Trigonal Sr4AlGa3Si4H4 from first principles

This crystal was built from SrAlSiH (P3m1) by replacing 75% of the Al by Ga in an ordered pattern.

Our DFT code relaxed the cell in r2SCAN, with our DFT code's soft PAW datasets, plane waves to 500 eV, Gaussian smearing of 0.02 eV. That geometry also served for the hybrid HSE06@PBE (GPAW). A copy was also relaxed with PBEsol (VASP).

Computing times, on virtual CPUs of a shared Intel Xeon (Granite Rapids) server
Method | k-points | One run
r2SCAN (our DFT code) | 5×4×4 | not given
r2SCAN (GPAW) | 5×4×4 | 9.2 min on 2 CPUs
PBEsol (VASP) | 5×4×4 | not given
HSE06@PBE (GPAW) | 3×2×2 | 2.1 min on 2 CPUs
One run is the wall time to compute the 16-atom cell from scratch, at fixed geometry with those k-points, plus any analysis of its bands, orbitals and charges, which differs between methods.

The HSE06@PBE k-mesh misses a band edge, which was reached by a step of 0.29 eV along the r2SCAN bands.

{"space_group": "P3m1 (No. 156)", "abc_angstrom": [8.358, 8.358, 4.98], "angles": [90, 90, 120], "sites": [["H", "1b", 0.3333, 0.6667, 0.107], ["H", "3d", 0.3329, 0.1665, 0.1068], ["Al", "1b", 0.3333, 0.6667, 0.4552], ["Ga", "3d", 0.3329, 0.1665, 0.4564], ["Si", "3d", 0.1663, 0.3325, 0.5564], ["Si", "1c", 0.6667, 0.3333, 0.5565], ["Sr", "3d", 0.5005, 0.0011, 0.0034], ["Sr", "1a", 0, 0, 0.0044]]}

Property | r2SCAN | HSE06@PBE | PBEsol
Band gap (eV) | 0.67 | 0.96 | 0.23
Formation energy (eV/atom) | −0.516 | n/a | −0.468
Volume per atom (Å³) | 18.83 | n/a | 18.17
Harmonic-mean electron mass (m_e) | 0.276 | n/a | n/a
Harmonic-mean hole mass (m_e) | 0.79 | n/a | n/a

In r2SCAN the gap is indirect; the valence edge is mainly Si p and H s.

At 0 K, the machine-learned potential PET-OMat-S finds no imaginary vibration in a supercell of 32 atoms.